Relaxed structures: CdHg4Se2Te3

In CdHg4Se2Te3, one Te atom in 9 (next to 4 Hg) was replaced by Sb or Bi. All runs used one cell of 30 atoms, in which the atoms and the lattice relaxed.

CdHg4Se2Te3 (F222), relaxed in r2SCAN:
{"group": "F222", "cell": {"a": 6.431, "b": 6.434, "c": 31.91}, "sites": [["Cd", "4b", 0, 0, 0.5], ["Hg", "8g", 0, 0, 0.1051], ["Hg", "8g", 0, 0, 0.3024], ["Se", "8h", 0.25, 0.25, 0.6513], ["Te", "4c", 0.25, 0.25, 0.25], ["Te", "8h", 0.25, 0.25, 0.0525]]}

CdHg4Se2Te3 (F222), relaxed in PBEsol:
{"group": "F222", "cell": {"a": 6.367, "b": 6.37, "c": 31.663}, "sites": [["Cd", "4b", 0, 0, 0.5], ["Hg", "8g", 0, 0, 0.105], ["Hg", "8g", 0, 0, 0.3024], ["Se", "8h", 0.25, 0.25, 0.6513], ["Te", "4c", 0.25, 0.25, 0.25], ["Te", "8h", 0.25, 0.25, 0.0524]]}

Sb substituting for Te (next to 4 Hg) in CdHg4Se2Te3 (F222), 1 in 9, relaxed in r2SCAN:
{"group": "F222", "cell": {"a": 6.403, "b": 19.19, "c": 32.158}, "sites": [["Cd", "4c", 0.25, 0.25, 0.25], ["Cd", "8i", 0.25, 0.0825, 0.75], ["Hg", "8h", 0.25, 0.25, 0.0531], ["Hg", "8h", 0.25, 0.25, 0.6459], ["Hg", "16k", 0.2421, 0.08, 0.9491], ["Hg", "16k", 0.2489, 0.0838, 0.1442], ["Sb", "4a", 0, 0, 0], ["Se", "8g", 0, 0, 0.401], ["Se", "16k", 0.0026, 0.1674, 0.9012], ["Te", "8f", 0, 0.1671, 0.5], ["Te", "8g", 0, 0, 0.1973], ["Te", "16k", 0.001, 0.1661, 0.3022]]}

Sb substituting for Te (next to 4 Hg) in CdHg4Se2Te3 (F222), 1 in 9, relaxed in PBEsol:
{"group": "F222", "cell": {"a": 6.34, "b": 18.999, "c": 31.893}, "sites": [["Cd", "4c", 0.25, 0.25, 0.25], ["Cd", "8i", 0.25, 0.0826, 0.75], ["Hg", "8h", 0.25, 0.25, 0.0529], ["Hg", "8h", 0.25, 0.25, 0.6458], ["Hg", "16k", 0.2427, 0.0805, 0.9488], ["Hg", "16k", 0.2493, 0.0837, 0.1443], ["Sb", "4a", 0, 0, 0], ["Se", "8g", 0, 0, 0.4011], ["Se", "16k", 0.0024, 0.1673, 0.9011], ["Te", "8f", 0, 0.1668, 0.5], ["Te", "8g", 0, 0, 0.1974], ["Te", "16k", 0.0009, 0.1661, 0.3021]]}

Bi substituting for Te (next to 4 Hg) in CdHg4Se2Te3 (F222), 1 in 9, relaxed in r2SCAN:
{"group": "F222", "cell": {"a": 6.391, "b": 19.232, "c": 32.386}, "sites": [["Bi", "4a", 0, 0, 0], ["Cd", "4c", 0.25, 0.25, 0.25], ["Cd", "8i", 0.25, 0.0822, 0.75], ["Hg", "8h", 0.25, 0.25, 0.0523], ["Hg", "8h", 0.25, 0.25, 0.6471], ["Hg", "16k", 0.2432, 0.0828, 0.9465], ["Hg", "16k", 0.249, 0.0838, 0.1448], ["Se", "8g", 0, 0, 0.4002], ["Se", "16k", 0, 0.1688, 0.0998], ["Te", "8f", 0, 0.1662, 0.5], ["Te", "8g", 0, 0, 0.1974], ["Te", "16k", 0.0012, 0.1658, 0.3018]]}

Bi substituting for Te (next to 4 Hg) in CdHg4Se2Te3 (F222), 1 in 9, relaxed in PBEsol:
{"group": "F222", "cell": {"a": 6.337, "b": 19.04, "c": 32.067}, "sites": [["Bi", "4a", 0, 0, 0], ["Cd", "4c", 0.25, 0.25, 0.25], ["Cd", "8i", 0.25, 0.0823, 0.75], ["Hg", "8h", 0.25, 0.25, 0.0524], ["Hg", "8h", 0.25, 0.25, 0.6468], ["Hg", "16k", 0.2462, 0.0829, 0.9465], ["Hg", "16k", 0.2485, 0.0839, 0.145], ["Se", "8g", 0, 0, 0.4001], ["Se", "16k", 0.0004, 0.1685, 0.9004], ["Te", "8f", 0, 0.1664, 0.5], ["Te", "8g", 0, 0, 0.1976], ["Te", "16k", 0.001, 0.1659, 0.3018]]}
